Monoclinic MgCdSn2O6 from first principles

This crystal was modelled from CdSnO3 (P21/m) by replacing 50% of the Cd by Mg in an ordered pattern.

r2SCAN: meta-GGA DFT (our DFT code), gave the structure
G0W0@HSE06: many-body GW (VASP), at the r2SCAN geometry
PBEsol: plane-wave DFT (our DFT code), relaxed for itself

Computing times, on virtual CPUs of a shared AMD EPYC server
Method | k-points | One run
r2SCAN (our DFT code) | 4×7×3 | 54 s on 1 CPU
PBEsol (our DFT code) | 4×7×3 | 36 s on 1 CPU
r2SCAN (our DFT code, second run) | 4×7×3 | 30 s on 1 CPU
HSEsol (VASP) | 3×5×2 | not given
HSE06 (VASP) | 3×5×2 | not given
G0W0@HSE06 (VASP) | 3×4×2 | not given
QSGW (VASP) | 2×3×1 | not given
One run is the wall time to compute the 10-atom cell from scratch, at fixed geometry with those k-points, plus any analysis of its bands, orbitals and charges, which differs between methods. Semilocal runs correct the energies, forces and stresses of HSEsol (VASP) and HSE06 (VASP) for a coarse k-mesh, and a single run's time leaves them out.

The G0W0@HSE06 gap is rough, as its basis and k-mesh aren't fully converged.

Monoclinic, Pm (No. 6), with a = 5.576 Å, b = 3.245 Å, c = 8.196 Å, β = 108.5°
O 1b (0.196, 1/2, 0.608), 1a (0.841, 0, 0.366), 1b (0.328, 1/2, 0.251), 1a (0.668, 0, 0.769), 1b (0.686, 1/2, 0.089), 1a (0.301, 0, 0.916)
Mg 1b (0.036, 1/2, 0.343)
Cd 1a (0.951, 0, 0.653)
Sn 1b (0.488, 1/2, 0.828), 1a (0.505, 0, 0.178)

Property | r2SCAN | G0W0@HSE06 | PBEsol
Band gap (eV) | 1.92 | 3.57 | 1.32
Formation energy (eV/atom) | −1.876 | n/a | −1.741
Volume per atom (Å³) | 14.07 | n/a | 14.12
Mean static permittivity | 8.7 | n/a | 9.5
Bulk modulus (GPa) | n/a | n/a | 108
Harmonic-mean electron mass (m_e) | 0.286 | n/a | 0.255

In r2SCAN the gap is indirect; the valence edge is mainly O p. QSGW tends to overestimate gaps. The self-consistent QSGW in the program VASP gives a band gap of 4.25 eV. AK13 in the program VASP disagrees on the harmonic-mean electron mass, giving 0.389 m_e.

At 0 K, r2SCAN finds no imaginary vibration at the zone centre. Its r2SCAN energy of mixing from CdSnO3 and MgSnO3 in the P21/m structure is +17 meV/atom.